Relaxed structures: Ga4SbAs2P

Biaxial strain was applied to Ga4SbAs2P in the (001) plane. Positive strain is tensile. The atoms and the rest of the lattice relaxed, so that the only stress is the imposed one.

Ga4SbAs2P (P-42m), +1% biaxial strain in the (001) plane, relaxed in PBE (VASP):
{"group": "P-42m", "cell": {"a": 5.875, "c": 5.745}, "sites": [["As", "2e", 0, 0.5, 0], ["Ga", "4n", 0.237, 0.237, 0.7531], ["P", "1c", 0, 0, 0.5], ["Sb", "1b", 0.5, 0.5, 0.5]]}

Ga4SbAs2P (P-42m), +2% biaxial strain in the (001) plane, relaxed in PBE (VASP):
{"group": "P-42m", "cell": {"a": 5.933, "c": 5.695}, "sites": [["As", "2e", 0, 0.5, 0], ["Ga", "4n", 0.2371, 0.2371, 0.753], ["P", "1c", 0, 0, 0.5], ["Sb", "1b", 0.5, 0.5, 0.5]]}

Ga4SbAs2P (P-42m), +3% biaxial strain in the (001) plane, relaxed in PBE (VASP):
{"group": "P-42m", "cell": {"a": 5.991, "c": 5.645}, "sites": [["As", "2e", 0, 0.5, 0], ["Ga", "4n", 0.2372, 0.2372, 0.7529], ["P", "1c", 0, 0, 0.5], ["Sb", "1b", 0.5, 0.5, 0.5]]}

Ga4SbAs2P (P-42m), +3% biaxial strain in the (001) plane, other dimensions held, relaxed in PBE (VASP):
{"group": "P-42m", "cell": {"a": 5.991, "c": 5.794}, "sites": [["As", "2e", 0, 0.5, 0], ["Ga", "4n", 0.2374, 0.2374, 0.7528], ["P", "1c", 0, 0, 0.5], ["Sb", "1b", 0.5, 0.5, 0.5]]}
